CaPtZnAl2 (I4mm)

CaPtZnAl2 was derived from SrPtZnAl2 (I4mm) by replacing Sr by Ca.

Our DFT code relaxed the cell in r2SCAN, with our DFT code's soft PAW datasets, plane waves to 500 eV, Gaussian smearing of 0.1 eV. A copy was also relaxed with the hybrid HSE06 (our DFT code).

Computing times, on virtual CPUs of a shared AMD EPYC server
Method | k-points | One run
r2SCAN (our DFT code) | 9×9×9 | 54 s on 1 CPU
r2SCAN+D3(BJ)-ATM (our DFT code) | 9×9×9 | 39 s on 1 CPU
r2SCAN-L (VASP) | 9×9×9 | not given
HSE06 (our DFT code) | 7×7×7 | 2 min on 2 CPUs
HSEsol+SOC (our DFT code) | 7×7×7 | 95 s on 16 CPUs
One run is the wall time to compute the 5-atom cell from scratch, at fixed geometry with those k-points, plus any analysis of its bands, orbitals and charges, which differs between methods.

The plasma energy is the unscreened one, from the bands' slopes on the Fermi surface, which was sampled on a fine grid of its own, and not on the k-mesh. It is not the plasmon's energy, which is shifted by transitions between bands. Among metals that have been measured, Drude fits to optical data mostly come within 10% of such values for simple and noble metals. They are up to about 40% lower for transition metals and their compounds, and lower still for strongly correlated ones. The mean over directions is a root mean square. Spin-orbit coupling can matter with Pt: in tests on metals with 5d elements, it lowered the plasma energy by 5% typically and 17% at most. The resistivity is only the part that phonons cause in a perfect, ordered crystal, by the Boltzmann equation with harmonic phonons and no thermal expansion. In tests, half of 74 compounds measured 1.1 to 2 times r2SCAN's value, or 1.2 to 2.1 times PBEsol's, in part from their defects. A quarter measured more, carbides often several times as much, and a few about a third less than was computed. Spin-orbit coupling is left out, and can matter with Pt: in tests with Ta, W, Re, Ir and Pt, leaving it out put the resistivity 4 to 36% low. The mean over directions is the inverse of the mean conductivity, and is near a polycrystal's value. HSE06 tends to make a metal's bands too wide and its moments too large, so a GGA is often nearer to measurement.

Formation energy (eV/atom): r2SCAN gives −0.714, HSE06 gives −0.694
Volume per atom (Å³): r2SCAN gives 19.04, HSE06 gives 19.46
Resistivity from phonons at 300 K (mean over directions), in μΩ cm: r2SCAN gives 14.4
Drude plasma energy (mean over directions), in eV: r2SCAN gives 6.02

It has no band gap in r2SCAN. It has none in HSE06 or HSEsol+SOC either.

At 0 K, r2SCAN finds no imaginary vibration in a supercell of 135 atoms.

The crystal is tetragonal (I4mm). Its primitive cell in POSCAR format:
CaPtZnAl2
1.0
0 -4.1496 0
-4.1496 0 0
2.0748 -2.0748 -5.5284
Al Zn Ca Pt
2 1 1 1
Direct
0.7511 0.7489 0.4977
0.2511 0.2489 0.4977
0.605 0.395 0.79
0.9989 0.0011 0.0023
0.3757 0.6243 0.2487